Relaxed structures: SrHfZn2

Films of SrHfZn2 with (110) faces were cut to different thicknesses. Each has the bulk's composition, and bare surfaces. Indices refer to the conventional cell of the ordered crystal (P4/mmm). The in-plane lattice was held at the bulk's, and all atoms relaxed.

The (110) surface of SrHfZn2 (P4/mmm), 4.9 Å film, relaxed in PBE (Quantum ESPRESSO):
8
Lattice="7.4363 0 0 0 4.9158 0 0 0 15.4594" pbc="T T F"
Sr 0 0 6.051
Zn 2.21 2.458 6.398
Zn 5.226 2.458 6.398
Hf 3.718 0 6.833
Hf 3.718 2.458 8.626
Zn 2.21 0 9.061
Zn 5.226 0 9.061
Sr 0 2.458 9.408

The (110) surface of SrHfZn2 (P4/mmm), 7.4 Å film, relaxed in PBE (Quantum ESPRESSO):
12
Lattice="7.4363 0 0 0 4.9158 0 0 0 17.9187" pbc="T T F"
Sr 0 0 5.919
Zn 2.315 2.458 6.517
Zn 5.121 2.458 6.517
Hf 3.718 0 6.845
Zn 1.926 0 8.959
Zn 5.511 0 8.959
Sr 0 2.458 8.959
Hf 3.718 2.458 8.959
Hf 3.718 0 11.074
Zn 2.315 2.458 11.402
Zn 5.121 2.458 11.402
Sr 0 0 12

The (110) surface of SrHfZn2 (P4/mmm), 9.8 Å film, relaxed in PBE (Quantum ESPRESSO):
16
Lattice="7.4363 0 0 0 4.9158 0 0 0 20.3781" pbc="T T F"
Sr 0 0 5.732
Zn 2.34 2.458 6.447
Zn 5.096 2.458 6.447
Hf 3.718 0 6.957
Sr 0 2.458 8.658
Hf 3.718 2.458 8.957
Zn 2.052 0 9.109
Zn 5.385 0 9.109
Zn 2.052 2.458 11.269
Zn 5.385 2.458 11.269
Hf 3.718 0 11.421
Sr 0 0 11.72
Hf 3.718 2.458 13.421
Zn 2.34 0 13.931
Zn 5.096 0 13.931
Sr 0 2.458 14.646
